Relaxed structures: Sr2TiMoO6

In Sr2TiMoO6, every Sr atom was replaced by Ca, Ba or Pb. Each began in the structure of Sr2TiMoO6, and the atoms and the lattice relaxed within its symmetry.

Sr2TiMoO6 (I4/m), spin-polarized, relaxed in LDA (our DFT code):
{"group": "I4/m", "cell": {"a": 5.489, "c": 7.779}, "sites": [["Mo", "2b", 0, 0, 0.5], ["O", "4e", 0, 0, 0.2496], ["O", "8h", 0.2354, 0.7362, 0], ["Sr", "4d", 0, 0.5, 0.25], ["Ti", "2a", 0, 0, 0]]}

Sr2TiMoO6 (I4/m), spin-polarized, relaxed in vdW-DF2 (SIESTA):
{"group": "I4/m", "cell": {"a": 5.704, "c": 8.09}, "sites": [["Mo", "2b", 0, 0, 0.5], ["O", "4e", 0, 0, 0.2492], ["O", "8h", 0.2313, 0.2671, 0], ["Sr", "4d", 0, 0.5, 0.25], ["Ti", "2a", 0, 0, 0]]}

Ba2TiMoO6 (Fm-3m), relaxed in PBEsol (Quantum ESPRESSO):
{"group": "Fm-3m", "cell": {"a": 7.993}, "sites": [["Ba", "8c", 0.25, 0.25, 0.25], ["Mo", "4b", 0, 0, 0.5], ["O", "24e", 0, 0, 0.2507], ["Ti", "4a", 0, 0, 0]]}

Ba2TiMoO6 (Fm-3m), relaxed in LDA (our DFT code):
{"group": "Fm-3m", "cell": {"a": 7.912}, "sites": [["Ba", "8c", 0.25, 0.25, 0.25], ["Mo", "4b", 0, 0, 0.5], ["O", "24e", 0, 0, 0.2503], ["Ti", "4a", 0, 0, 0]]}

Ba2TiMoO6 (Fm-3m), relaxed in vdW-DF2 (SIESTA):
{"group": "Fm-3m", "cell": {"a": 8.256}, "sites": [["Ba", "8c", 0.25, 0.25, 0.25], ["Mo", "4b", 0, 0, 0.5], ["O", "24e", 0, 0, 0.25], ["Ti", "4a", 0, 0, 0]]}

Pb2TiMoO6 (I4/m), relaxed in LDA (our DFT code):
{"group": "I4/m", "cell": {"a": 5.53, "c": 7.843}, "sites": [["Mo", "2b", 0, 0, 0.5], ["O", "4e", 0, 0, 0.25], ["O", "8h", 0.2336, 0.7337, 0.5], ["Pb", "4d", 0, 0.5, 0.25], ["Ti", "2a", 0, 0, 0]]}

Pb2TiMoO6 (I4/m), relaxed in r2SCAN (our DFT code):
{"group": "I4/m", "cell": {"a": 5.606, "c": 7.938}, "sites": [["Mo", "2b", 0, 0, 0.5], ["O", "4e", 0, 0, 0.2502], ["O", "8h", 0.2381, 0.7385, 0.5], ["Pb", "4d", 0, 0.5, 0.25], ["Ti", "2a", 0, 0, 0]]}

Pb2TiMoO6 (I4/m), relaxed in vdW-DF2 (SIESTA):
{"group": "I4/m", "cell": {"a": 5.774, "c": 8.172}, "sites": [["Mo", "2b", 0, 0, 0.5], ["O", "4e", 0, 0, 0.2497], ["O", "8h", 0.2377, 0.7381, 0], ["Pb", "4d", 0, 0.5, 0.25], ["Ti", "2a", 0, 0, 0]]}

Ba2TiMoO6 (I4/mmm), held on the lattice of Sr2TiMoO6, relaxed in PBEsol (Quantum ESPRESSO):
{"group": "I4/mmm", "cell": {"a": 5.543, "c": 7.842}, "sites": [["Ba", "4d", 0, 0.5, 0.25], ["Mo", "2b", 0, 0, 0.5], ["O", "4e", 0, 0, 0.2499], ["O", "8h", 0.2499, 0.2499, 0], ["Ti", "2a", 0, 0, 0]]}

Ba2TiMoO6 (I4/mmm), held on the lattice of Sr2TiMoO6, relaxed in LDA (our DFT code):
{"group": "I4/mmm", "cell": {"a": 5.493, "c": 7.773}, "sites": [["Ba", "4d", 0, 0.5, 0.25], ["Mo", "2b", 0, 0, 0.5], ["O", "4e", 0, 0, 0.2497], ["O", "8h", 0.2496, 0.2496, 0], ["Ti", "2a", 0, 0, 0]]}

Ba2TiMoO6 (I4/mmm), held on the lattice of Sr2TiMoO6, relaxed in vdW-DF2 (SIESTA):
{"group": "I4/mmm", "cell": {"a": 5.705, "c": 8.09}, "sites": [["Ba", "4d", 0, 0.5, 0.25], ["Mo", "2b", 0, 0, 0.5], ["O", "4e", 0, 0, 0.2493], ["O", "8h", 0.2492, 0.2492, 0], ["Ti", "2a", 0, 0, 0]]}
